Computed properties of CuBrCl (Imm2)

CuBrCl was derived from PdBr2 (C2/c) by making a 1 + 1 superlattice of Br and Cl (100) planes, then replacing Pd by Cu.

How was it computed?
The geometry is from rev-vdW-DF2 (VASP, 500 eV cutoff) under symmetry constraints.

Computing times, on virtual CPUs of a shared server
Method | k-points | One run
rev-vdW-DF2 (VASP) | 10×6×10 | 3.3 min on 16 CPUs
One run is the wall time to compute the 6-atom cell from scratch, at fixed geometry with those k-points, plus any analysis of its bands, orbitals and charges, which differs between methods.

The density of states is a broadened average over interpolated bands, and can be 20% or more from the value at the Fermi level itself. rev-vdW-DF2 often misses the gap of magnetic compounds like this one. The formation energy's elemental references include the Br2 molecule. The spins were started parallel, and another order may lie lower.

What does the calculation predict?
Formation energy (eV/atom): rev-vdW-DF2 gives −0.530
Spin moment per atom (μB): rev-vdW-DF2 gives 0.19
Volume per atom (Å³): rev-vdW-DF2 gives 25.78
Density of states within 0.4 eV of E_F (states/eV per atom): rev-vdW-DF2 gives 0.60

It has no band gap in rev-vdW-DF2, and the states at the Fermi level are mainly Cu d, Br p and Cl p. Local-orbital LDA in the program SIESTA disagrees on the spin moment per atom, giving 0.00 μB.

What is known of its stability?
At 0 K, local-orbital LDA in the program SIESTA finds it unstable, with imaginary vibration at the zone centre (down to 45i cm⁻¹).

Where are the atoms?
The crystal is orthorhombic (Imm2). Its 6-atom cell in extended XYZ format, in Å:
6
Lattice="0 -3.866 0 1.5766 0 -6.5393 6.1758 -1.933 -0.2409" pbc="T T T"
Cl 5.819 -3.866 -5.516
Cl 5.031 -3.866 -2.247
Br 2.784 -1.933 -4.518
Br 1.995 -1.933 -1.249
Cu 6.902 -3.866 -3.526
Cu 6.114 -3.866 -0.256